Relaxed structures: VNi3

A uniaxial stress strained VNi3 along [001]. Positive strain is tensile. The atoms and the rest of the lattice relaxed, so that the only stress is the imposed one.

VNi3 (I4/mmm), relaxed in r2SCAN-L (VASP):
{"group": "I4/mmm", "cell": {"a": 3.511, "c": 7.171}, "sites": [["Ni", "2b", 0, 0, 0.5], ["Ni", "4d", 0, 0.5, 0.25], ["V", "2a", 0, 0, 0]]}

VNi3 (I4/mmm), -0.8% uniaxial strain along [001], relaxed in r2SCAN (our DFT code):
{"group": "I4/mmm", "cell": {"a": 3.5, "c": 7.073}, "sites": [["Ni", "2b", 0, 0, 0.5], ["Ni", "4d", 0, 0.5, 0.25], ["V", "2a", 0, 0, 0]]}

VNi3 (I4/mmm), -0.8% uniaxial strain along [001], relaxed in PBEsol (our DFT code):
{"group": "I4/mmm", "cell": {"a": 3.49, "c": 7.051}, "sites": [["Ni", "2b", 0, 0, 0.5], ["Ni", "4d", 0, 0.5, 0.25], ["V", "2a", 0, 0, 0]]}

VNi3 (I4/mmm), -0.8% uniaxial strain along [001], relaxed in BLYP (VASP):
{"group": "I4/mmm", "cell": {"a": 3.59, "c": 7.261}, "sites": [["Ni", "2b", 0, 0, 0.5], ["Ni", "4d", 0, 0.5, 0.25], ["V", "2a", 0, 0, 0]]}

VNi3 (I4/mmm), -0.8% uniaxial strain along [001], relaxed in r2SCAN-L (VASP):
{"group": "I4/mmm", "cell": {"a": 3.521, "c": 7.113}, "sites": [["Ni", "2b", 0, 0, 0.5], ["Ni", "4d", 0, 0.5, 0.25], ["V", "2a", 0, 0, 0]]}

VNi3 (I4/mmm), -0.8% uniaxial strain along [001], relaxed in HSE06 (our DFT code):
{"group": "I4/mmm", "cell": {"a": 3.486, "c": 7.064}, "sites": [["Ni", "2b", 0, 0, 0.5], ["Ni", "4d", 0, 0.5, 0.25], ["V", "2a", 0, 0, 0]]}

VNi3 (I4/mmm), +0.8% uniaxial strain along [001], relaxed in r2SCAN (our DFT code):
{"group": "I4/mmm", "cell": {"a": 3.48, "c": 7.187}, "sites": [["Ni", "2b", 0, 0, 0.5], ["Ni", "4d", 0, 0.5, 0.25], ["V", "2a", 0, 0, 0]]}

VNi3 (I4/mmm), +0.8% uniaxial strain along [001], relaxed in PBEsol (our DFT code):
{"group": "I4/mmm", "cell": {"a": 3.471, "c": 7.165}, "sites": [["Ni", "2b", 0, 0, 0.5], ["Ni", "4d", 0, 0.5, 0.25], ["V", "2a", 0, 0, 0]]}

VNi3 (I4/mmm), +0.8% uniaxial strain along [001], relaxed in BLYP (VASP):
{"group": "I4/mmm", "cell": {"a": 3.57, "c": 7.378}, "sites": [["Ni", "2b", 0, 0, 0.5], ["Ni", "4d", 0, 0.5, 0.25], ["V", "2a", 0, 0, 0]]}

VNi3 (I4/mmm), +0.8% uniaxial strain along [001], relaxed in r2SCAN-L (VASP):
{"group": "I4/mmm", "cell": {"a": 3.501, "c": 7.228}, "sites": [["Ni", "2b", 0, 0, 0.5], ["Ni", "4d", 0, 0.5, 0.25], ["V", "2a", 0, 0, 0]]}

VNi3 (I4/mmm), +0.8% uniaxial strain along [001], relaxed in HSE06 (our DFT code):
{"group": "I4/mmm", "cell": {"a": 3.467, "c": 7.178}, "sites": [["Ni", "2b", 0, 0, 0.5], ["Ni", "4d", 0, 0.5, 0.25], ["V", "2a", 0, 0, 0]]}

VNi3 (I4/mmm), +1.6% uniaxial strain along [001], relaxed in r2SCAN (our DFT code):
{"group": "I4/mmm", "cell": {"a": 3.471, "c": 7.244}, "sites": [["Ni", "2b", 0, 0, 0.5], ["Ni", "4d", 0, 0.5, 0.25], ["V", "2a", 0, 0, 0]]}

VNi3 (I4/mmm), +1.6% uniaxial strain along [001], relaxed in PBEsol (our DFT code):
{"group": "I4/mmm", "cell": {"a": 3.462, "c": 7.222}, "sites": [["Ni", "2b", 0, 0, 0.5], ["Ni", "4d", 0, 0.5, 0.25], ["V", "2a", 0, 0, 0]]}

VNi3 (I4/mmm), +1.6% uniaxial strain along [001], relaxed in BLYP (VASP):
{"group": "I4/mmm", "cell": {"a": 3.561, "c": 7.437}, "sites": [["Ni", "2b", 0, 0, 0.5], ["Ni", "4d", 0, 0.5, 0.25], ["V", "2a", 0, 0, 0]]}

VNi3 (I4/mmm), +1.6% uniaxial strain along [001], relaxed in r2SCAN-L (VASP):
{"group": "I4/mmm", "cell": {"a": 3.491, "c": 7.285}, "sites": [["Ni", "2b", 0, 0, 0.5], ["Ni", "4d", 0, 0.5, 0.25], ["V", "2a", 0, 0, 0]]}

VNi3 (I4/mmm), +1.6% uniaxial strain along [001], relaxed in HSE06 (our DFT code):
{"group": "I4/mmm", "cell": {"a": 3.459, "c": 7.235}, "sites": [["Ni", "2b", 0, 0, 0.5], ["Ni", "4d", 0, 0.5, 0.25], ["V", "2a", 0, 0, 0]]}

VNi3 (I4/mmm), +1.6% uniaxial strain along [001], relaxed in LDA (CP2K):
{"group": "I4/mmm", "cell": {"a": 3.425, "c": 7.145}, "sites": [["Ni", "2b", 0, 0, 0.5], ["Ni", "4d", 0, 0.5, 0.25], ["V", "2a", 0, 0, 0]]}

VNi3 (I4/mmm), +1.6% uniaxial strain along [001], other dimensions held, relaxed in r2SCAN (our DFT code):
{"group": "I4/mmm", "cell": {"a": 3.49, "c": 7.244}, "sites": [["Ni", "2b", 0, 0, 0.5], ["Ni", "4d", 0, 0.5, 0.25], ["V", "2a", 0, 0, 0]]}

VNi3 (I4/mmm), +1.6% uniaxial strain along [001], other dimensions held, relaxed in PBEsol (our DFT code):
{"group": "I4/mmm", "cell": {"a": 3.481, "c": 7.222}, "sites": [["Ni", "2b", 0, 0, 0.5], ["Ni", "4d", 0, 0.5, 0.25], ["V", "2a", 0, 0, 0]]}

VNi3 (I4/mmm), +1.6% uniaxial strain along [001], other dimensions held, relaxed in BLYP (VASP):
{"group": "I4/mmm", "cell": {"a": 3.58, "c": 7.437}, "sites": [["Ni", "2b", 0, 0, 0.5], ["Ni", "4d", 0, 0.5, 0.25], ["V", "2a", 0, 0, 0]]}

VNi3 (I4/mmm), +1.6% uniaxial strain along [001], other dimensions held, relaxed in r2SCAN-L (VASP):
{"group": "I4/mmm", "cell": {"a": 3.511, "c": 7.285}, "sites": [["Ni", "2b", 0, 0, 0.5], ["Ni", "4d", 0, 0.5, 0.25], ["V", "2a", 0, 0, 0]]}

VNi3 (I4/mmm), +1.6% uniaxial strain along [001], other dimensions held, relaxed in HSE06 (our DFT code):
{"group": "I4/mmm", "cell": {"a": 3.477, "c": 7.235}, "sites": [["Ni", "2b", 0, 0, 0.5], ["Ni", "4d", 0, 0.5, 0.25], ["V", "2a", 0, 0, 0]]}
